Crystal record: PrFe4Sb2 (P42/mnm)

The starting structure is that of SmRe4Si2 (P42/mnm), with Sm replaced by Pr, Re replaced by Fe, and Si replaced by Sb.

Method
VASP relaxed the atoms and the lattice in PBE, with PBE PAW potentials (Fe_pv, Sb, Pr_3), a 520 eV cutoff, Gaussian smearing of 0.1 eV and 4×4×7 k-points along the computed cell's own vectors. The spins are collinear and spin–orbit coupling is left out, so no moment has an orbital part. An atom's moment is the part within a sphere round it, so the atoms' moments needn't add up to the cell's. In a test, such moments on V to Ni lay typically 0.2 to 0.4 μB from measured ordered moments. In a test, a search of spin orders like the one below ended with antiparallel spins for three in four known antiferromagnets, and with parallel ones for seven in eight ferromagnets.

Computing times, on virtual CPUs of a shared server
Method | k-points | Work | Runs | Total CPU time
PBE (VASP) | 4×4×7 | 1 cell of 14 atoms, relaxed | 7 | 9.2 h
A total includes any relaxation, mostly from another method's geometry, and further runs for band edges, spin states, other properties or references, whose cells and meshes can differ.

A machine-learned potential finds that the relaxed structure, once disturbed, distorts and gains about 22 meV per atom or more. The 4f electrons of Pr are frozen in the core, as in Pr³⁺, so no computed moment includes theirs. By Hund's rules the free ion has 3.2 μB, from spin and orbit together, and a crystal's field can lower that. The PBE formation energy is against the pure elements, each relaxed by the same method, and has no fitted corrections. In a test on known compounds, such values lay typically 0.05 eV per atom from measured enthalpies, and over 0.18 in one case of ten. It doesn't show whether the crystal is stable against other compounds.

Structure
The crystal is tetragonal, P42/mnm (No. 136), with a = 7.910 Å, c = 4.063 Å. These and the sites are of the conventional cell, and the computed one has 14 atoms.

Element | Site | Position | Spin moment in PBE, without the 4f electrons of Pr (μB)
Fe | 8i | 0.0828, 0.3755, 0 | 2.36
Sb | 4g | 0.2186, 0.7814, 0 | −0.04
Pr | 2b | 0, 0, 1/2 | −0.12

Results
Property | Method and value
Net spin moment of the 14-atom cell, without the 4f electrons of Pr | PBE gives 18.11 μB
Formation energy | PBE gives −0.163 eV/atom
Volume | PBE gives 18.16 Å³ per atom

In PBE the state given has parallel spins, and no gap or one of under 0.1 eV. Its spins started with sizes of 3 μB on Fe. The crystal was first relaxed from a start with parallel spins, and two other patterns of signs were then tried at that geometry. The first state is the one given. The nearest other had antiparallel spins that cancel, and lay 32 meV per atom of Fe above it. An order that wasn't tried may lie lower. The relaxation kept the symmetry of the atoms and their starting spins. Any distortions of under 0.02 Å were then averaged out.